Relaxed structures: YCo2As2

In YCo2As2, every Y atom was replaced by Ca, La or Lu. Each began in the structure of YCo2As2, and the atoms and the lattice relaxed within its symmetry.

YCo2As2 (I4/mmm), spin-polarized, relaxed in WC (GPAW):
{"group": "I4/mmm", "cell": {"a": 3.951, "c": 9.888}, "sites": [["As", "4e", 0, 0, 0.3697], ["Co", "4d", 0, 0.5, 0.25], ["Y", "2a", 0, 0, 0]]}

YCo2As2 (I4/mmm), spin-polarized, relaxed in HSE03 (our DFT code):
{"group": "I4/mmm", "cell": {"a": 4.033, "c": 9.62}, "sites": [["As", "4e", 0, 0, 0.3677], ["Co", "4d", 0, 0.5, 0.25], ["Y", "2a", 0, 0, 0]]}

YCo2As2 (I4/mmm), spin-polarized, relaxed in HSE06 (our DFT code):
{"group": "I4/mmm", "cell": {"a": 4.031, "c": 9.598}, "sites": [["As", "4e", 0, 0, 0.3677], ["Co", "4d", 0, 0.5, 0.25], ["Y", "2a", 0, 0, 0]]}

CaCo2As2 (I4/mmm), spin-polarized, relaxed in PBEsol (VASP):
{"group": "I4/mmm", "cell": {"a": 3.954, "c": 10.091}, "sites": [["As", "4e", 0, 0, 0.3664], ["Ca", "2a", 0, 0, 0], ["Co", "4d", 0, 0.5, 0.25]]}

CaCo2As2 (I4/mmm), spin-polarized, relaxed in HSE03 (our DFT code):
{"group": "I4/mmm", "cell": {"a": 4.061, "c": 9.778}, "sites": [["As", "4e", 0, 0, 0.3629], ["Ca", "2a", 0, 0, 0], ["Co", "4d", 0, 0.5, 0.25]]}

LaCo2As2 (I4/mmm), spin-polarized, relaxed in r2SCAN (our DFT code):
{"group": "I4/mmm", "cell": {"a": 4.075, "c": 10.391}, "sites": [["As", "4e", 0, 0, 0.3589], ["Co", "4d", 0, 0.5, 0.25], ["La", "2a", 0, 0, 0]]}

LaCo2As2 (I4/mmm), spin-polarized, relaxed in HSE03 (our DFT code) (doubtful):
{"group": "I4/mmm", "cell": {"a": 4.15, "c": 9.885}, "sites": [["As", "4e", 0, 0, 0.362], ["Co", "4d", 0, 0.5, 0.25], ["La", "2a", 0, 0, 0]]}

LaCo2As2 (I4/mmm), spin-polarized, relaxed in HSE06 (our DFT code) (doubtful):
{"group": "I4/mmm", "cell": {"a": 4.149, "c": 9.858}, "sites": [["As", "4e", 0, 0, 0.362], ["Co", "4d", 0, 0.5, 0.25], ["La", "2a", 0, 0, 0]]}

LuCo2As2 (I4/mmm), spin-polarized, relaxed in WC (GPAW):
{"group": "I4/mmm", "cell": {"a": 3.927, "c": 9.754}, "sites": [["As", "4e", 0, 0, 0.3715], ["Co", "4d", 0, 0.5, 0.25], ["Lu", "2a", 0, 0, 0]]}

LuCo2As2 (I4/mmm), spin-polarized, relaxed in r2SCAN (our DFT code):
{"group": "I4/mmm", "cell": {"a": 3.959, "c": 9.711}, "sites": [["As", "4e", 0, 0, 0.3701], ["Co", "4d", 0, 0.5, 0.25], ["Lu", "2a", 0, 0, 0]]}

LuCo2As2 (I4/mmm), spin-polarized, relaxed in HSE03 (our DFT code):
{"group": "I4/mmm", "cell": {"a": 4.011, "c": 9.515}, "sites": [["As", "4e", 0, 0, 0.369], ["Co", "4d", 0, 0.5, 0.25], ["Lu", "2a", 0, 0, 0]]}

LuCo2As2 (I4/mmm), spin-polarized, relaxed in HSE06 (our DFT code):
{"group": "I4/mmm", "cell": {"a": 4.009, "c": 9.496}, "sites": [["As", "4e", 0, 0, 0.3691], ["Co", "4d", 0, 0.5, 0.25], ["Lu", "2a", 0, 0, 0]]}

CaCo2As2 (I4/mmm), held on the lattice of YCo2As2, spin-polarized, relaxed in PBEsol (VASP):
{"group": "I4/mmm", "cell": {"a": 3.937, "c": 9.876}, "sites": [["As", "4e", 0, 0, 0.3679], ["Ca", "2a", 0, 0, 0], ["Co", "4d", 0, 0.5, 0.25]]}

CaCo2As2 (I4/mmm), held on the lattice of YCo2As2, spin-polarized, relaxed in r2SCAN (our DFT code):
{"group": "I4/mmm", "cell": {"a": 3.989, "c": 9.862}, "sites": [["As", "4e", 0, 0, 0.3655], ["Ca", "2a", 0, 0, 0], ["Co", "4d", 0, 0.5, 0.25]]}

CaCo2As2 (I4/mmm), held on the lattice of YCo2As2, spin-polarized, relaxed in HSE03 (our DFT code):
{"group": "I4/mmm", "cell": {"a": 4.033, "c": 9.621}, "sites": [["As", "4e", 0, 0, 0.3645], ["Ca", "2a", 0, 0, 0], ["Co", "4d", 0, 0.5, 0.25]]}

CaCo2As2 (I4/mmm), held on the lattice of YCo2As2, spin-polarized, relaxed in HSE06 (our DFT code):
{"group": "I4/mmm", "cell": {"a": 4.031, "c": 9.599}, "sites": [["As", "4e", 0, 0, 0.3645], ["Ca", "2a", 0, 0, 0], ["Co", "4d", 0, 0.5, 0.25]]}
